Tetragonal Fe2Co4AlZn from first principles

This crystal was derived from FeCo2Ga (Fm-3m) by making a 2 + 2 superlattice of Ga and Al (001) planes, then replacing Ga by Zn.

Method
r2SCAN: meta-GGA DFT (VASP), gave the structure
PBEsol: plane-wave DFT (VASP), relaxed for itself
SevenNet-l3i5: machine-learned potential, relaxed for itself

Computing times, on virtual CPUs of a shared Intel Xeon server
Method | k-points | One run
r2SCAN (VASP) | 8×8×3 | not given
PBEsol (VASP) | 8×8×3 | not given
SevenNet-l3i5 | n/a | 1.3 s on 1 CPU
PBEsol+DMFT (w2dynamics) | 8×8×4 | 16 min on 16 CPUs
One run is the wall time to compute the 16-atom cell from scratch, at fixed geometry with those k-points, plus any analysis of its bands, orbitals and charges, which differs between methods. DMFT's k-points and times are for primitive cells, which can have fewer atoms, and one run covers its bands and all the iterations of its loop.

r2SCAN tends to overstate a metal's moments. The density of states is a broadened average over interpolated bands, and can be 20% or more from the value at the Fermi level itself. The spins were started parallel, and another order may lie lower.

Structure
The crystal is tetragonal (P4/nmm). Its primitive cell in POSCAR format:
Fe2Co4AlZn
1.0
4.0099 0 0
0 4.0099 0
0 0 11.2904
Fe Co Al Zn
4 8 2 2
Direct
0 0 0.999
0 0 0.5005
0.5 0.5 0.251
0.5 0.5 0.7495
0.5 0 0.125
0.5 0 0.625
0 0.5 0.3735
0 0.5 0.8765
0 0.5 0.125
0 0.5 0.625
0.5 0 0.3735
0.5 0 0.8765
0.5 0.5 0.0012
0 0 0.2488
0.5 0.5 0.4988
0 0 0.7512

Stability
At 0 K, SevenNet-l3i5 finds no imaginary vibration in a supercell of 64 atoms.

Properties
Property | r2SCAN | PBEsol | SevenNet-l3i5
Formation energy (eV/atom) | −0.242 | −0.206 | −0.260
Spin moment per atom (μB) | 1.30 | 1.17 | n/a
Volume per atom (Å³) | 11.35 | 11.05 | 11.76
Bulk modulus (GPa) | n/a | n/a | 173
Density of states within 0.4 eV of E_F (states/eV per atom) | 0.61 | 0.52 | n/a

It has no band gap in r2SCAN, and the states at the Fermi level are mainly Co d. Dynamical mean-field theory (PBEsol+DMFT in w2dynamics; U = 7.3 eV and J = 0.88 eV on Co d; U = 6.6 eV and J = 0.82 eV on Fe d) describes the paramagnet at 600 K. Such results depend on U and J. The paramagnet is a bad metal, in which d electrons of Fe scatter too strongly to form quasiparticles, so it has no mass enhancement. It has unscreened d moments of up to 2.5 μB.